Relaxed structures: K2TaSbO6

In K2TaSbO6, one O atom in 24 was replaced by N, F or Cl. All runs used one cell of 40 atoms, in which the atoms and the lattice relaxed.

N substituting for O in K2TaSbO6 (Fm-3m), 1 in 24, spin-polarized, relaxed in PBEsol:
{"group": "P4mm", "cell": {"a": 7.965, "c": 7.972}, "sites": [["K", "4d", 0.2483, 0.2483, 0.7506], ["K", "4d", 0.2497, 0.2497, 0.2495], ["N", "1b", 0.5, 0.5, 0.7488], ["O", "1a", 0, 0, 0.2509], ["O", "1a", 0, 0, 0.7492], ["O", "1b", 0.5, 0.5, 0.2479], ["O", "2c", 0, 0.5, 0.2499], ["O", "2c", 0, 0.5, 0.7503], ["O", "4e", 0, 0.2493, 0.5001], ["O", "4e", 0, 0.2504, 0.0001], ["O", "4f", 0.2475, 0.5, 0.0013], ["O", "4f", 0.2501, 0.5, 0.4985], ["Sb", "1a", 0, 0, 0.0002], ["Sb", "1b", 0.5, 0.5, 0.0016], ["Sb", "2c", 0, 0.5, 0.5], ["Ta", "1a", 0, 0, 0.4997], ["Ta", "1b", 0.5, 0.5, 0.5006], ["Ta", "2c", 0, 0.5, 0.0002]]}

F substituting for O in K2TaSbO6 (Fm-3m), 1 in 24, relaxed in PBEsol:
{"group": "P4mm", "cell": {"a": 7.99, "c": 8.074}, "sites": [["F", "1b", 0.5, 0.5, 0.7357], ["K", "4d", 0.2458, 0.2458, 0.2489], ["K", "4d", 0.2484, 0.2484, 0.7512], ["O", "1a", 0, 0, 0.2526], ["O", "1a", 0, 0, 0.7482], ["O", "1b", 0.5, 0.5, 0.2527], ["O", "2c", 0, 0.5, 0.2506], ["O", "2c", 0, 0.5, 0.7508], ["O", "4e", 0, 0.249, 0.5006], ["O", "4e", 0, 0.2505, 0.0002], ["O", "4f", 0.2444, 0.5, 0.0012], ["O", "4f", 0.2534, 0.5, 0.5011], ["Sb", "1a", 0, 0, 0.0001], ["Sb", "1b", 0.5, 0.5, 0.009], ["Sb", "2c", 0, 0.5, 0.5006], ["Ta", "1a", 0, 0, 0.5009], ["Ta", "1b", 0.5, 0.5, 0.4835], ["Ta", "2c", 0, 0.5, 0.0005]]}

Cl substituting for O in K2TaSbO6 (Fm-3m), 1 in 24, relaxed in PBEsol:
{"group": "P4mm", "cell": {"a": 7.976, "c": 8.316}, "sites": [["Cl", "1b", 0.5, 0.5, 0.7479], ["K", "4d", 0.2403, 0.2403, 0.7506], ["K", "4d", 0.2422, 0.2422, 0.2492], ["O", "1a", 0, 0, 0.2525], ["O", "1a", 0, 0, 0.7483], ["O", "1b", 0.5, 0.5, 0.2492], ["O", "2c", 0, 0.5, 0.2455], ["O", "2c", 0, 0.5, 0.757], ["O", "4e", 0, 0.2469, 0.5006], ["O", "4e", 0, 0.2498, 0.0003], ["O", "4f", 0.2477, 0.5, 0.0089], ["O", "4f", 0.2549, 0.5, 0.4904], ["Sb", "1a", 0, 0, 0.0007], ["Sb", "1b", 0.5, 0.5, 0.024], ["Sb", "2c", 0, 0.5, 0.499], ["Ta", "1a", 0, 0, 0.4999], ["Ta", "1b", 0.5, 0.5, 0.4692], ["Ta", "2c", 0, 0.5, 0.0027]]}
